Relaxed structures from a DFT study of Mg on Zr's site in ZrO2 (P21/c)

They can include metastable forms and reference structures, such as a clean host or a free molecule. Learned potentials proposed many of the starting structures, and made any amorphous part.

A periodic cell (MgO48Zr23, charge -2), relaxed in r2SCAN:
72
Lattice="6.0144 -5.2253 -5.2696 6.0144 5.2253 -5.2696 3.4302 0 10.5104" pbc="T T T"
O 8.513 0.868 -7.076
Zr 10.296 -0.205 -6.824
Zr 7.331 2.42 -6.359
Zr 7.356 -2.869 -6.339
O 9.081 -1.732 -6.104
O 10.937 1.252 -5.382
O 11.411 -1.274 -5.154
O 6.237 3.955 -5.188
O 6.259 -1.256 -5.15
O 8.082 -3.464 -4.474
O 8.092 1.746 -4.452
Zr 9.769 -2.418 -4.193
Zr 9.825 2.864 -4.157
Zr 6.911 0.225 -3.749
Zr 12.054 0.215 -3.746
O 8.649 -0.855 -3.455
O 5.341 1.328 -2.768
O 10.482 1.354 -2.753
O 5.302 -3.881 -2.728
O 5.85 -1.351 -2.527
O 10.966 -1.337 -2.517
O 5.785 3.837 -2.505
O 7.696 -4.333 -1.771
O 2.536 0.861 -1.837
O 7.665 0.878 -1.821
O 12.807 0.87 -1.829
Zr 4.26 -0.237 -1.547
Zr 9.397 -0.218 -1.533
Zr 14.578 -0.201 -1.531
Zr 6.489 -2.876 -1.139
Zr 6.464 2.402 -1.119
O 3.074 -1.751 -0.832
O 8.22 -1.733 -0.822
O 8.212 3.476 -0.822
O 4.91 1.264 -0.136
O 10.055 1.27 -0.123
O 5.395 -1.261 0.102
O 10.545 -1.263 0.109
O 7.231 -3.475 0.832
O 7.236 1.742 0.814
O 12.38 1.747 0.805
Zr 8.973 -2.399 1.09
Zr 8.966 2.846 1.089
Zr 6.052 0.219 1.512
Zr 11.203 0.227 1.526
Mg 0.96 0.183 1.573
O 2.684 -0.891 1.825
O 7.794 -0.865 1.797
O 12.921 -0.87 1.782
O 7.781 4.356 1.803
O 9.654 -3.897 2.469
O 4.496 1.349 2.497
O 9.619 1.357 2.504
O 10.103 -1.352 2.736
O 5.014 -1.344 2.743
O 10.126 3.886 2.712
O 6.818 0.883 3.432
Zr 3.354 -0.214 3.691
Zr 8.541 -0.23 3.727
Zr 5.629 2.398 4.147
Zr 5.626 -2.827 4.153
O 7.347 -1.728 4.429
O 7.336 3.512 4.429
O 9.127 -3.897 5.051
O 4.066 1.28 5.13
O 9.196 1.267 5.126
O 4.525 -1.265 5.363
O 6.401 1.74 6.054
Zr 8.146 2.879 6.342
Zr 8.16 -2.456 6.355
Zr 5.223 0.219 6.756
O 6.946 -0.894 7.05

A periodic cell (MgO48Zr23), relaxed in r2SCAN:
72
Lattice="6.0144 -5.2253 -5.2696 6.0144 5.2253 -5.2696 3.4302 0 10.5104" pbc="T T T"
O 8.494 0.832 -7.067
Zr 10.233 -0.241 -6.781
Zr 7.323 2.408 -6.369
O 9 -1.86 -5.939
O 10.918 1.261 -5.381
O 6.296 -1.287 -5.166
O 6.216 3.917 -5.189
O 11.379 -1.27 -5.14
O 8.086 1.736 -4.479
Zr 9.791 2.847 -4.169
Zr 4.75 -2.456 -4.148
Zr 9.864 -2.373 -4.077
Zr 6.914 0.229 -3.757
Zr 12.085 0.23 -3.767
O 8.014 -3.517 -3.644
O 8.677 -0.817 -3.453
O 5.331 1.331 -2.756
O 10.529 1.362 -2.766
O 5.311 -3.911 -2.681
O 5.825 -1.323 -2.549
O 10.974 -1.332 -2.521
O 5.774 3.867 -2.497
O 7.94 -3.977 -2.215
O 7.694 0.957 -1.865
O 12.907 0.971 -1.931
O 2.479 0.869 -1.777
Zr 4.214 -0.209 -1.547
Zr 9.385 -0.183 -1.54
Zr 14.587 -0.216 -1.536
Zr 6.399 -2.804 -1.162
Zr 6.461 2.409 -1.127
O 3.062 -1.754 -0.833
O 8.145 -1.645 -0.822
O 8.141 3.635 -0.787
O 4.892 1.273 -0.116
O 10.087 1.292 -0.145
O 5.391 -1.287 0.081
O 10.515 -1.27 0.091
O 7.344 -3.677 0.54
O 7.276 1.703 0.75
O 12.458 1.664 0.763
Zr 8.95 -2.41 1.001
Zr 8.964 2.857 1.076
Mg 0.822 -0.008 1.536
Zr 6.087 0.216 1.483
Zr 11.208 0.223 1.506
O 7.737 -0.972 1.824
O 12.863 -0.958 1.88
O 2.631 -0.927 1.855
O 7.743 4.283 1.866
O 9.634 -3.89 2.418
O 4.569 1.344 2.493
O 9.632 1.347 2.477
O 10.079 -1.351 2.69
O 5.003 -1.329 2.742
O 10.114 3.891 2.707
O 6.867 0.916 3.391
Zr 3.44 -0.257 3.648
Zr 8.528 -0.222 3.72
Zr 10.689 -2.792 4.021
Zr 5.664 -2.835 4.147
Zr 5.654 2.394 4.15
O 7.364 -1.713 4.478
O 7.291 3.585 4.493
O 9.296 -3.91 5.079
O 9.185 1.249 5.126
O 4.076 1.262 5.079
O 4.536 -1.28 5.348
O 6.4 1.708 6.045
Zr 8.119 2.855 6.355
Zr 5.213 0.199 6.748
O 6.922 -0.915 7.069

A periodic cell (MgO48Zr23, charge +2), relaxed in r2SCAN:
72
Lattice="6.0144 -5.2253 -5.2696 6.0144 5.2253 -5.2696 3.4302 0 10.5104" pbc="T T T"
O 8.516 0.865 -7.076
Zr 10.241 -0.238 -6.793
Zr 7.305 2.407 -6.372
O 9.002 -1.84 -5.931
O 10.881 1.277 -5.358
O 6.291 -1.298 -5.167
O 11.405 -1.257 -5.159
O 6.199 3.895 -5.201
O 8.093 1.713 -4.448
Zr 4.749 -2.468 -4.152
Zr 9.952 -2.372 -4.111
Zr 9.775 2.848 -4.148
Zr 6.885 0.203 -3.756
Zr 12.095 0.241 -3.767
O 8.026 -3.489 -3.546
O 8.635 -0.915 -3.431
O 5.336 1.314 -2.756
O 10.516 1.349 -2.756
O 5.354 -3.928 -2.668
O 5.802 -1.332 -2.549
O 10.988 -1.324 -2.539
O 5.763 3.851 -2.512
O 8.007 -3.834 -2.164
O 7.707 0.931 -1.866
O 12.92 0.979 -1.939
O 2.493 0.891 -1.78
Zr 4.211 -0.195 -1.547
Zr 9.417 -0.18 -1.543
Zr 14.593 -0.219 -1.54
Zr 6.471 2.411 -1.152
Zr 6.33 -2.789 -1.122
O 3.024 -1.715 -0.782
O 8.122 -1.652 -0.838
O 8.154 3.636 -0.828
O 4.896 1.288 -0.121
O 10.094 1.29 -0.142
O 5.368 -1.278 0.082
O 10.5 -1.279 0.076
O 7.339 -3.673 0.535
O 12.478 1.638 0.749
O 7.283 1.703 0.73
Zr 8.959 -2.434 1.012
Zr 8.976 2.842 1.073
Mg 0.745 -0.004 1.481
Zr 6.096 0.221 1.476
Zr 11.203 0.217 1.501
O 7.728 -0.986 1.802
O 7.748 4.279 1.849
O 12.846 -0.976 1.887
O 2.581 -0.847 1.855
O 9.635 -3.894 2.424
O 4.575 1.342 2.488
O 9.631 1.341 2.476
O 4.979 -1.335 2.729
O 10.073 -1.347 2.681
O 10.114 3.886 2.703
O 6.874 0.92 3.375
Zr 3.488 -0.236 3.68
Zr 8.533 -0.215 3.715
Zr 10.688 -2.78 4.011
Zr 5.667 -2.84 4.147
Zr 5.663 2.399 4.147
O 7.36 -1.706 4.479
O 7.28 3.591 4.489
O 9.344 -3.929 5.106
O 9.192 1.239 5.128
O 4.075 1.261 5.083
O 4.54 -1.281 5.339
O 6.407 1.684 6.033
Zr 8.114 2.839 6.353
Zr 5.21 0.19 6.754
O 6.899 -0.949 7.088

A periodic cell (MgO48Zr23, charge -1, atomic moments summing to 0.9 μB), relaxed in r2SCAN:
72
Lattice="6.0144 -5.2253 -5.2696 6.0144 5.2253 -5.2696 3.4302 0 10.5104" pbc="T T T"
O 8.52 0.88 -7.069
Zr 10.298 -0.199 -6.823
Zr 7.341 -2.856 -6.35
Zr 7.325 2.433 -6.359
O 9.074 -1.729 -6.097
O 10.936 1.26 -5.379
O 6.263 -1.256 -5.15
O 11.408 -1.273 -5.16
O 6.237 3.963 -5.188
O 8.092 -3.488 -4.464
O 8.101 1.745 -4.446
Zr 9.785 -2.419 -4.19
Zr 9.84 2.856 -4.16
Zr 6.903 0.225 -3.749
Zr 12.054 0.211 -3.748
O 8.64 -0.866 -3.46
O 5.34 1.334 -2.762
O 10.484 1.351 -2.754
O 5.304 -3.877 -2.723
O 5.85 -1.343 -2.529
O 10.965 -1.334 -2.523
O 5.793 3.849 -2.51
O 7.706 -4.326 -1.778
O 2.54 0.876 -1.828
O 7.672 0.888 -1.826
O 12.816 0.883 -1.838
Zr 4.265 -0.229 -1.544
Zr 9.403 -0.21 -1.534
Zr 14.583 -0.192 -1.531
Zr 6.485 -2.865 -1.141
Zr 6.462 2.409 -1.123
O 3.07 -1.739 -0.825
O 8.216 -1.725 -0.83
O 8.209 3.494 -0.828
O 4.911 1.269 -0.132
O 10.058 1.276 -0.125
O 5.399 -1.26 0.1
O 10.545 -1.259 0.106
O 7.244 -3.489 0.815
O 7.246 1.739 0.803
O 12.387 1.741 0.804
Zr 8.98 -2.4 1.086
Zr 8.973 2.844 1.09
Zr 6.056 0.221 1.51
Zr 11.2 0.227 1.525
Mg 0.948 0.152 1.599
O 2.671 -0.901 1.828
O 7.791 -0.874 1.797
O 12.915 -0.874 1.792
O 7.778 4.349 1.803
O 9.659 -3.893 2.468
O 4.499 1.347 2.498
O 9.623 1.36 2.505
O 5.01 -1.341 2.738
O 10.103 -1.346 2.734
O 10.127 3.893 2.712
O 6.825 0.895 3.427
Zr 3.375 -0.207 3.699
Zr 8.544 -0.221 3.729
Zr 5.631 2.405 4.145
Zr 5.629 -2.823 4.152
O 7.34 -1.712 4.436
O 7.333 3.526 4.433
O 9.122 -3.874 5.039
O 4.07 1.284 5.13
O 9.2 1.274 5.13
O 4.527 -1.264 5.362
O 6.407 1.738 6.056
Zr 8.148 2.882 6.343
Zr 8.162 -2.452 6.356
Zr 5.222 0.217 6.756
O 6.94 -0.896 7.06

A periodic cell (MgO48Zr23, charge +1, atomic moments summing to 0.9 μB), relaxed in r2SCAN:
72
Lattice="6.0144 -5.2253 -5.2696 6.0144 5.2253 -5.2696 3.4302 0 10.5104" pbc="T T T"
O 8.484 0.853 -7.008
Zr 10.223 -0.253 -6.801
Zr 7.311 2.435 -6.322
O 9.045 -1.792 -5.981
O 10.918 1.257 -5.356
O 11.463 -1.247 -5.164
O 6.278 -1.305 -5.149
O 6.185 3.925 -5.146
O 8.354 -3.786 -4.435
O 8.075 1.866 -4.316
Zr 9.938 2.692 -4.26
Zr 10.013 -2.328 -4.148
Mg 6.506 -5.111 -3.677
Zr 6.935 0.183 -3.736
Zr 12.151 0.22 -3.713
O 8.671 -0.937 -3.459
O 5.365 1.292 -2.758
O 5.218 -3.884 -2.699
O 10.538 1.318 -2.745
O 5.866 -1.37 -2.546
O 11.042 -1.324 -2.524
O 5.759 3.828 -2.508
O 7.639 -4.438 -1.883
O 7.673 0.804 -1.8
O 2.543 0.891 -1.807
O 12.867 0.908 -1.823
Zr 4.28 -0.225 -1.531
Zr 9.415 -0.241 -1.528
Zr 14.593 -0.217 -1.504
Zr 6.517 -2.884 -1.177
Zr 6.524 2.382 -1.152
O 8.262 -1.805 -0.865
O 8.263 3.468 -0.931
O 3.051 -1.71 -0.738
O 4.942 1.277 -0.122
O 10.055 1.267 -0.129
O 5.438 -1.287 0.073
O 10.542 -1.267 0.118
O 7.248 -3.495 0.769
O 12.376 1.721 0.783
O 7.232 1.769 0.812
Zr 8.959 -2.391 1.085
O 2.487 0.125 1.147
Zr 8.983 2.817 1.083
Zr 6.048 0.222 1.501
Zr 11.194 0.228 1.534
O 7.752 -0.888 1.798
O 12.881 -0.92 1.844
O 7.843 4.362 1.799
O 9.648 -3.886 2.496
O 4.485 1.384 2.538
O 9.609 1.351 2.508
O 4.682 -1.314 2.631
O 10.083 -1.359 2.736
O 10.14 3.877 2.749
O 6.782 0.841 3.433
Zr 8.522 -0.222 3.735
Zr 3.37 -0.105 3.805
Zr 10.725 -2.835 4.089
Zr 5.599 -2.827 4.158
Zr 5.652 2.396 4.172
O 7.319 -1.724 4.438
O 7.337 3.494 4.438
O 9.26 -3.93 5.14
O 9.223 1.233 5.147
O 4.045 1.266 5.173
O 4.543 -1.261 5.368
O 6.392 1.701 6.055
Zr 8.127 -2.437 6.358
Zr 8.117 2.81 6.363
Zr 5.224 0.194 6.808
O 6.935 -0.917 7.107

A periodic cell (MgO96Zr47, charge -2), relaxed in r2SCAN:
144
Lattice="-4.2916 10.4506 -5.2504 -4.2916 -10.4506 -5.2504 -6.8758 0 10.5295" pbc="T T T"
Mg -7.62 0.167 -8.925
O -8.802 -1.389 -7.746
O -6.924 -4.355 -7.064
O -6.913 0.874 -7.011
Zr -10.303 -0.208 -6.803
Zr -8.117 -2.83 -6.366
Zr -8.099 2.349 -6.386
O -6.378 -1.762 -6.059
O -6.373 3.485 -6.071
O -4.614 -9.118 -5.444
O -4.534 -3.957 -5.367
O -4.522 1.272 -5.368
O -4.534 6.488 -5.372
O -9.684 1.263 -5.347
O -9.195 -1.269 -5.126
O -7.359 -3.488 -4.418
O -7.366 1.751 -4.411
O -7.348 6.972 -4.43
Zr -10.772 -2.398 -4.151
Zr -5.624 -2.395 -4.15
Zr -5.625 2.824 -4.157
Zr -5.581 8.098 -4.155
Zr -5.577 -7.683 -4.142
Zr -8.519 -5.021 -3.72
Zr -3.391 -5.009 -3.731
Zr -8.542 0.222 -3.72
Zr -3.387 0.215 -3.733
Zr -3.386 5.446 -3.733
Zr -8.529 5.452 -3.732
O -6.797 -6.116 -3.436
O -11.95 -0.876 -3.437
O -6.808 -0.869 -3.44
O -6.804 4.354 -3.442
O -4.963 6.55 -2.751
O -4.998 -9.108 -2.715
O -10.108 -3.887 -2.736
O -4.963 -3.885 -2.738
O -10.115 1.346 -2.726
O -4.973 1.337 -2.743
O -4.46 -6.574 -2.514
O -9.63 -1.352 -2.501
O -4.484 -1.348 -2.509
O -9.629 3.879 -2.502
O -4.481 3.87 -2.512
O -7.784 -4.366 -1.795
O -2.635 -4.352 -1.808
O -12.928 0.857 -1.806
O -7.795 0.864 -1.789
O -2.651 0.862 -1.811
O -7.786 6.089 -1.799
Zr -6.043 -5.459 -1.529
Zr -11.207 -0.229 -1.508
Zr -6.055 -0.221 -1.52
Zr -6.048 5.005 -1.525
Zr -8.975 -2.844 -1.09
Zr -3.808 -2.831 -1.092
Zr -8.979 2.397 -1.083
Zr -3.809 2.388 -1.099
Zr -8.958 7.62 -1.089
O -7.235 -6.972 -0.812
O -12.376 -1.759 -0.813
O -7.239 -1.751 -0.814
O -2.105 -1.722 -0.819
O -7.238 3.48 -0.813
O -2.103 3.496 -0.818
O -7.231 8.706 -0.813
O -10.532 -3.975 -0.105
O -5.395 -3.957 -0.112
O -10.543 1.258 -0.101
O -5.401 1.267 -0.112
O -10.544 6.492 -0.098
O -5.389 6.49 -0.115
O -10.06 -6.503 0.133
O -4.914 -6.489 0.118
O -10.054 -1.273 0.128
O -4.919 -1.267 0.12
O -10.067 3.95 0.129
O -4.916 3.956 0.119
O -8.212 -8.708 0.825
O -13.372 -3.492 0.835
O -8.218 -3.487 0.835
O -8.217 1.74 0.832
O -3.08 1.747 0.826
O -13.394 1.751 0.828
O -8.217 6.958 0.83
Zr -6.476 -7.617 1.107
Zr -11.655 -2.364 1.141
Zr -6.484 -2.4 1.111
Zr -11.708 2.792 1.109
Zr -6.486 2.832 1.109
Zr -9.409 -5.014 1.547
Zr -9.407 0.215 1.543
Zr -4.247 0.219 1.53
Zr -9.415 5.433 1.544
O -7.663 -6.094 1.816
O -12.778 -0.894 1.847
O -7.66 -0.868 1.813
O -2.531 -0.873 1.804
O -12.817 4.373 1.824
O -7.672 4.351 1.816
O -10.977 -3.881 2.534
O -5.817 -3.883 2.519
O -10.962 1.342 2.53
O -5.829 1.344 2.518
O -10.98 6.578 2.53
O -5.342 -1.35 2.75
O -10.483 9.11 2.745
O -10.497 -6.578 2.765
O -10.446 -1.347 2.766
O -10.5 3.88 2.768
O -5.343 3.875 2.75
O -8.646 -4.354 3.463
O -8.637 0.873 3.46
O -3.505 0.859 3.452
O -8.656 6.089 3.461
Zr -6.914 -5.452 3.746
Zr -12.112 -0.22 3.714
Zr -6.912 -0.223 3.738
Zr -6.923 5.008 3.74
Zr -12.069 -5.457 3.756
Zr -12.069 5.001 3.751
Zr -9.837 -8.103 4.213
Zr -9.839 -2.828 4.17
Zr -9.838 2.389 4.167
Zr -4.672 2.387 4.155
Zr -9.846 7.644 4.182
O -8.099 -6.968 4.437
O -8.093 -1.744 4.447
O -8.095 3.478 4.45
O -6.247 1.265 5.143
O -10.925 -6.484 5.39
O -10.929 -1.272 5.391
O -5.767 -1.271 5.375
O -10.918 3.955 5.392
O -10.939 9.182 5.359
O -9.082 -3.478 6.093
O -9.071 1.738 6.091
Zr -7.348 -2.386 6.373
Zr -7.338 2.828 6.378
Zr -5.102 0.217 6.783
O -8.529 -0.87 7.078
O -8.529 4.347 7.079
O -6.671 1.33 7.759
Zr -7.756 -0.205 9.03

A periodic cell (MgO96Zr47), relaxed in r2SCAN:
144
Lattice="-4.2916 10.4506 -5.2504 -4.2916 -10.4506 -5.2504 -6.8758 0 10.5295" pbc="T T T"
Mg -7.75 -0.009 -8.977
O -9.246 1.339 -7.92
O -8.801 -1.366 -7.747
O -6.643 1.251 -7.453
O -6.918 -4.317 -7.074
Zr -10.338 -0.212 -6.782
Zr -8.131 -2.816 -6.361
Zr -8.171 2.431 -6.382
O -6.447 -1.607 -6.029
O -6.431 3.564 -6.037
O -4.444 -9.141 -5.4
O -4.54 -3.952 -5.372
O -4.511 1.252 -5.4
O -4.541 6.481 -5.362
O -9.692 1.282 -5.335
O -9.215 -1.262 -5.121
O -7.249 1.553 -4.667
O -7.339 -3.496 -4.458
O -7.352 6.934 -4.441
Zr -5.628 2.81 -4.193
Zr -5.561 -7.681 -4.133
Zr -10.781 -2.385 -4.136
Zr -5.634 -2.375 -4.15
Zr -5.619 8.071 -4.148
Zr -8.519 -5.01 -3.733
Zr -3.387 -4.993 -3.73
Zr -8.538 0.219 -3.731
Zr -3.383 0.207 -3.735
Zr -8.54 5.438 -3.712
Zr -3.399 5.438 -3.737
O -6.8 -6.128 -3.439
O -11.965 -0.857 -3.412
O -6.847 -0.921 -3.384
O -6.858 4.255 -3.406
O -4.955 1.336 -2.764
O -10.107 -3.88 -2.74
O -4.971 -3.868 -2.74
O -10.111 1.343 -2.718
O -4.971 6.549 -2.747
O -4.476 -6.539 -2.522
O -9.639 -1.332 -2.493
O -4.488 -1.335 -2.514
O -9.654 3.875 -2.482
O -4.481 3.873 -2.519
O -7.742 0.949 -1.872
O -7.781 -4.335 -1.816
O -2.634 -4.325 -1.825
O -2.618 0.877 -1.82
O -7.776 6.096 -1.815
O -12.979 0.876 -1.723
Zr -6.07 -5.436 -1.534
Zr -11.225 -0.211 -1.49
Zr -6.049 -0.218 -1.518
Zr -6.047 4.991 -1.524
Zr -8.978 -2.821 -1.092
Zr -3.823 -2.829 -1.094
Zr -8.97 2.395 -1.083
Zr -3.796 2.39 -1.109
Zr -8.969 7.602 -1.091
O -7.254 -6.944 -0.783
O -12.394 -1.746 -0.8
O -7.26 -1.711 -0.779
O -2.123 -1.713 -0.806
O -7.255 3.508 -0.779
O -2.066 3.482 -0.813
O -7.251 8.711 -0.795
O -12.46 3.375 -0.652
O -10.534 -3.958 -0.111
O -5.402 -3.966 -0.104
O -10.561 1.278 -0.08
O -5.375 1.277 -0.117
O -10.552 6.476 -0.093
O -5.391 6.496 -0.116
O -10.063 -6.488 0.128
O -4.906 -6.512 0.114
O -10.067 -1.264 0.135
O -4.918 -1.272 0.124
O -4.902 3.955 0.114
O -10.079 3.947 0.153
O -8.225 -8.711 0.845
O -13.375 -3.506 0.822
O -8.209 -3.501 0.835
O -8.194 1.715 0.806
O -3.026 1.715 0.809
O -8.217 6.967 0.831
Zr -6.503 -7.624 1.12
Zr -11.67 -2.378 1.125
Zr -6.475 -2.408 1.121
Zr -6.474 2.838 1.109
Zr -11.598 2.844 1.22
Zr -9.406 -4.995 1.531
Zr -9.364 0.206 1.53
Zr -4.243 0.222 1.529
O -13.451 1.695 1.649
Zr -9.395 5.458 1.55
O -7.652 -0.889 1.833
O -2.54 -0.889 1.829
O -7.675 4.345 1.825
O -12.795 4.398 1.839
O -7.714 -6.147 1.889
O -12.819 -0.931 1.882
O -10.968 -3.879 2.528
O -5.843 -3.917 2.537
O -10.887 1.338 2.532
O -5.82 1.341 2.514
O -10.972 6.584 2.539
O -10.52 -6.567 2.735
O -5.338 3.883 2.746
O -5.332 -1.364 2.753
O -10.459 -1.344 2.772
O -10.495 3.877 2.771
O -10.49 9.119 2.754
O -8.668 -4.404 3.492
O -8.61 0.867 3.462
O -3.497 0.882 3.45
O -8.648 6.1 3.456
Zr -12.019 -0.262 3.684
Zr -6.896 -0.228 3.746
Zr -6.913 5.022 3.733
Zr -6.951 -5.492 3.787
Zr -12.097 -5.428 3.756
Zr -12.085 5.024 3.764
Zr -9.929 -8.017 4.081
Zr -9.819 -2.842 4.179
Zr -9.812 2.375 4.173
Zr -4.68 2.394 4.155
Zr -9.851 7.638 4.184
O -8.085 -1.756 4.448
O -8.095 3.49 4.445
O -6.244 1.27 5.143
O -10.896 -6.495 5.386
O -10.924 -1.289 5.378
O -5.765 -1.273 5.386
O -10.937 3.936 5.388
O -10.968 9.142 5.358
O -9.082 -3.475 6.09
O -9.075 1.731 6.081
Zr -7.364 2.841 6.344
Zr -7.343 -2.39 6.377
Zr -5.114 0.209 6.794
O -8.527 -0.879 7.092
O -8.542 4.354 7.083
O -6.695 1.351 7.742
Zr -7.756 -0.22 9.032

A periodic cell (MgO96Zr47, charge -1, atomic moments summing to 0.8 μB), relaxed in r2SCAN:
144
Lattice="-4.2916 10.4506 -5.2504 -4.2916 -10.4506 -5.2504 -6.8758 0 10.5295" pbc="T T T"
Mg -7.678 0.091 -8.869
O -8.795 -1.383 -7.751
O -6.93 -4.358 -7.063
O -6.909 0.893 -7.031
Zr -10.313 -0.203 -6.801
Zr -8.12 -2.827 -6.367
Zr -8.106 2.36 -6.379
O -6.372 -1.755 -6.082
O -6.379 3.499 -6.055
O -4.582 -9.101 -5.45
O -4.533 -3.967 -5.367
O -4.521 1.269 -5.367
O -4.535 6.482 -5.368
O -9.686 1.268 -5.345
O -9.192 -1.263 -5.131
O -7.357 -3.48 -4.424
O -7.364 1.749 -4.414
O -7.349 6.961 -4.438
Zr -5.624 -2.393 -4.154
Zr -5.625 2.824 -4.152
Zr -5.594 8.091 -4.153
Zr -5.585 -7.684 -4.14
Zr -10.765 -2.385 -4.149
Zr -8.518 -5.016 -3.722
Zr -3.4 -5.012 -3.733
Zr -8.541 0.221 -3.722
Zr -3.384 0.21 -3.73
Zr -8.531 5.448 -3.729
Zr -3.39 5.445 -3.736
O -6.794 -6.109 -3.441
O -11.95 -0.856 -3.426
O -6.803 -0.865 -3.447
O -6.806 4.351 -3.435
O -4.999 -9.111 -2.719
O -10.107 -3.881 -2.735
O -4.957 -3.887 -2.744
O -10.115 1.344 -2.72
O -4.967 1.336 -2.74
O -4.964 6.551 -2.747
O -4.464 -6.573 -2.513
O -4.482 -1.35 -2.512
O -9.629 -1.347 -2.503
O -9.637 3.877 -2.495
O -4.477 3.872 -2.515
O -7.785 -4.367 -1.794
O -2.62 -4.352 -1.827
O -7.793 0.859 -1.788
O -2.642 0.867 -1.812
O -7.787 6.089 -1.794
O -12.94 0.872 -1.748
Zr -6.048 -5.459 -1.526
Zr -11.201 -0.224 -1.501
Zr -6.049 -0.221 -1.52
Zr -6.046 5.007 -1.525
Zr -8.97 -2.838 -1.095
Zr -3.805 -2.833 -1.097
Zr -8.962 2.393 -1.092
Zr -3.808 2.391 -1.1
Zr -8.956 7.622 -1.093
O -7.238 -6.973 -0.806
O -12.374 -1.759 -0.816
O -7.233 -1.753 -0.821
O -2.105 -1.723 -0.819
O -7.234 3.476 -0.816
O -2.095 3.497 -0.822
O -7.232 8.71 -0.809
O -10.535 -3.963 -0.106
O -5.392 -3.955 -0.115
O -10.553 1.273 -0.091
O -5.399 1.268 -0.111
O -10.538 6.492 -0.1
O -5.392 6.496 -0.114
O -10.062 -6.493 0.13
O -4.917 -6.486 0.122
O -10.052 -1.262 0.122
O -4.913 -1.267 0.117
O -10.051 3.964 0.135
O -4.913 3.96 0.118
O -8.222 -8.701 0.848
O -8.216 -3.481 0.832
O -3.076 1.744 0.824
O -8.226 1.754 0.838
O -8.215 6.985 0.838
O -13.382 -3.471 0.851
O -13.36 1.655 0.855
Zr -6.478 -7.618 1.112
Zr -11.654 -2.364 1.131
Zr -6.478 -2.401 1.105
Zr -11.582 2.849 1.125
Zr -6.482 2.833 1.11
Zr -9.408 -4.998 1.538
Zr -9.396 0.21 1.546
Zr -4.248 0.218 1.531
Zr -9.391 5.469 1.552
O -7.674 -6.096 1.825
O -7.655 -0.864 1.809
O -2.533 -0.875 1.807
O -12.771 -0.849 1.815
O -12.855 4.274 1.842
O -7.662 4.369 1.811
O -10.978 -3.874 2.533
O -5.82 -3.885 2.516
O -5.83 1.344 2.517
O -10.95 1.364 2.535
O -10.985 6.577 2.533
O -5.341 -1.351 2.748
O -5.341 3.876 2.749
O -10.482 9.117 2.749
O -10.503 -6.569 2.755
O -10.456 -1.341 2.761
O -10.488 3.895 2.757
O -8.65 -4.354 3.458
O -8.64 0.864 3.466
O -3.51 0.861 3.458
O -8.656 6.098 3.469
Zr -6.924 -5.447 3.741
Zr -12.104 -0.207 3.716
Zr -6.91 -0.222 3.738
Zr -6.917 5.017 3.738
Zr -12.083 -5.45 3.754
Zr -12.068 4.999 3.762
Zr -9.873 -8.062 4.151
Zr -9.84 -2.827 4.167
Zr -9.83 2.387 4.175
Zr -4.675 2.39 4.157
Zr -9.854 7.658 4.192
O -8.093 -1.75 4.447
O -8.093 3.48 4.441
O -8.105 -6.967 4.477
O -6.247 1.264 5.142
O -10.902 -6.503 5.393
O -10.922 -1.279 5.392
O -5.767 -1.266 5.378
O -10.917 3.952 5.385
O -10.948 9.182 5.366
O -9.067 -3.51 6.085
O -9.071 1.737 6.088
Zr -7.35 -2.39 6.373
Zr -7.344 2.834 6.361
Zr -5.106 0.211 6.783
O -8.526 -0.875 7.081
O -8.527 4.358 7.07
O -6.665 1.343 7.753
Zr -7.756 -0.204 9.034
